Relaxed structures: Fe6Cu3PdNi2

In Fe6Cu3PdNi2, every Ni atom was replaced by Mn, Ru or Ir. Each began in the structure of Fe6Cu3PdNi2, and the atoms and the lattice relaxed within its symmetry.

Fe6Cu3PdRu2 (P4/mmm), held on the lattice of Fe6Cu3PdNi2, spin-polarized, relaxed in PBEsol:
{"group": "P4/mmm", "cell": {"a": 2.528, "c": 21.578}, "sites": [["Cu", "1d", 0.5, 0.5, 0.5], ["Cu", "2h", 0.5, 0.5, 0.171], ["Fe", "2g", 0, 0, 0.0893], ["Fe", "2g", 0, 0, 0.2525], ["Fe", "2g", 0, 0, 0.4188], ["Pd", "1c", 0.5, 0.5, 0], ["Ru", "2h", 0.5, 0.5, 0.3357]]}
